Relaxed structures: CdSnO3

In CdSnO3, every Cd atom was replaced by Mg or Zn. Each began in the structure of CdSnO3, and the atoms and the lattice relaxed within its symmetry.

CdSnO3 (R3c), relaxed in r2SCAN (our DFT code):
{"group": "R3c", "cell": {"a": 5.531, "c": 14.029}, "sites": [["Cd", "6a", 0, 0, 0.0017], ["O", "18b", 0.0134, 0.3985, 0.0322], ["Sn", "6a", 0, 0, 0.273]]}

CdSnO3 (R3c), relaxed in TM (VASP):
{"group": "R3c", "cell": {"a": 5.579, "c": 14.005}, "sites": [["Cd", "6a", 0, 0, 0.003], ["O", "18b", 0.0138, 0.3988, 0.0319], ["Sn", "6a", 0, 0, 0.2726]]}

CdSnO3 (R3c), relaxed in LDA (CP2K):
{"group": "R3c", "cell": {"a": 5.501, "c": 13.816}, "sites": [["Cd", "6a", 0, 0, 0.0039], ["O", "18b", 0.0147, 0.3976, 0.032], ["Sn", "6a", 0, 0, 0.2713]]}

MgSnO3 (R3c), relaxed in TM (VASP):
{"group": "R3c", "cell": {"a": 5.261, "c": 14.04}, "sites": [["Mg", "6a", 0, 0, 0.4798], ["O", "18b", 0.0337, 0.3669, 0.0406], ["Sn", "6a", 0, 0, 0.2697]]}

ZnSnO3 (R3c), relaxed in TM (VASP):
{"group": "R3c", "cell": {"a": 5.316, "c": 14.007}, "sites": [["O", "18b", 0.0368, 0.3595, 0.2967], ["Sn", "6a", 0, 0, 0.2288], ["Zn", "6a", 0, 0, 0.0098]]}

ZnSnO3 (R3c), relaxed in LDA (CP2K):
{"group": "R3c", "cell": {"a": 5.234, "c": 13.82}, "sites": [["O", "18b", 0.0361, 0.3596, 0.2966], ["Sn", "6a", 0, 0, 0.2292], ["Zn", "6a", 0, 0, 0.0099]]}

ZnSnO3 (R3c), held on the lattice of CdSnO3, relaxed in r2SCAN (our DFT code):
{"group": "R3c", "cell": {"a": 5.531, "c": 14.03}, "sites": [["O", "18b", 0.0357, 0.3529, 0.2993], ["Sn", "6a", 0, 0, 0.2275], ["Zn", "6a", 0, 0, 0.0035]]}

ZnSnO3 (R3c), held on the lattice of CdSnO3, relaxed in PBEsol (our DFT code):
{"group": "R3c", "cell": {"a": 5.532, "c": 14.057}, "sites": [["O", "18b", 0.0353, 0.3561, 0.2982], ["Sn", "6a", 0, 0, 0.2281], ["Zn", "6a", 0, 0, 0.0062]]}

ZnSnO3 (R3c), held on the lattice of CdSnO3, relaxed in LDA (CP2K):
{"group": "R3c", "cell": {"a": 5.501, "c": 13.812}, "sites": [["O", "18b", 0.0351, 0.3568, 0.2979], ["Sn", "6a", 0, 0, 0.2293], ["Zn", "6a", 0, 0, 0.0058]]}
